Relaxed structures: Ga4AlAs4Sb

A uniaxial stress strained Ga4AlAs4Sb along [001]. Positive strain is tensile. Indices refer to the conventional cell of the ordered crystal (Imm2). On the tetragonal axes of the simpler crystal in which Al and Ga aren't told apart, [001] is of the type <001>. The atoms and the rest of the lattice relaxed, so that the only stress is the imposed one.

Ga4AlAs4Sb (Imm2), -1.2% uniaxial strain along [001], relaxed in PBE (Quantum ESPRESSO):
{"group": "Imm2", "cell": {"a": 4.151, "b": 4.152, "c": 28.734}, "sites": [["Al", "2a", 0, 0, 0.203], ["As", "2b", 0, 0.5, 0.1551], ["As", "2b", 0, 0.5, 0.3483], ["As", "2b", 0, 0.5, 0.7509], ["As", "2b", 0, 0.5, 0.9456], ["Ga", "2a", 0, 0, 0.3969], ["Ga", "2a", 0, 0, 0.6061], ["Ga", "2a", 0, 0, 0.7997], ["Ga", "2a", 0, 0, 0.9942], ["Sb", "2b", 0, 0.5, 0.5502]]}

Ga4AlAs4Sb (Imm2), -2.4% uniaxial strain along [001], relaxed in PBE (Quantum ESPRESSO):
{"group": "Imm2", "cell": {"a": 4.167, "b": 4.168, "c": 28.385}, "sites": [["Al", "2a", 0, 0, 0.203], ["As", "2b", 0, 0.5, 0.1552], ["As", "2b", 0, 0.5, 0.3483], ["As", "2b", 0, 0.5, 0.7509], ["As", "2b", 0, 0.5, 0.9455], ["Ga", "2a", 0, 0, 0.3968], ["Ga", "2a", 0, 0, 0.6062], ["Ga", "2a", 0, 0, 0.7997], ["Ga", "2a", 0, 0, 0.9942], ["Sb", "2b", 0, 0.5, 0.5502]]}

Ga4AlAs4Sb (Imm2), -3.6% uniaxial strain along [001], relaxed in PBE (Quantum ESPRESSO):
{"group": "Imm2", "cell": {"a": 4.183, "b": 4.185, "c": 28.036}, "sites": [["Al", "2b", 0, 0.5, 0.2031], ["As", "2a", 0, 0, 0.1553], ["As", "2a", 0, 0, 0.3483], ["As", "2a", 0, 0, 0.7508], ["As", "2a", 0, 0, 0.9454], ["Ga", "2b", 0, 0.5, 0.3967], ["Ga", "2b", 0, 0.5, 0.6064], ["Ga", "2b", 0, 0.5, 0.7996], ["Ga", "2b", 0, 0.5, 0.9941], ["Sb", "2a", 0, 0, 0.5502]]}

Ga4AlAs4Sb (Imm2), -3.6% uniaxial strain along [001], other dimensions held, relaxed in PBE (Quantum ESPRESSO):
{"group": "Imm2", "cell": {"a": 4.135, "b": 4.137, "c": 28.036}, "sites": [["Al", "2b", 0, 0.5, 0.2031], ["As", "2a", 0, 0, 0.1553], ["As", "2a", 0, 0, 0.3483], ["As", "2a", 0, 0, 0.7509], ["As", "2a", 0, 0, 0.9454], ["Ga", "2b", 0, 0.5, 0.3968], ["Ga", "2b", 0, 0.5, 0.6063], ["Ga", "2b", 0, 0.5, 0.7997], ["Ga", "2b", 0, 0.5, 0.9941], ["Sb", "2a", 0, 0, 0.5502]]}
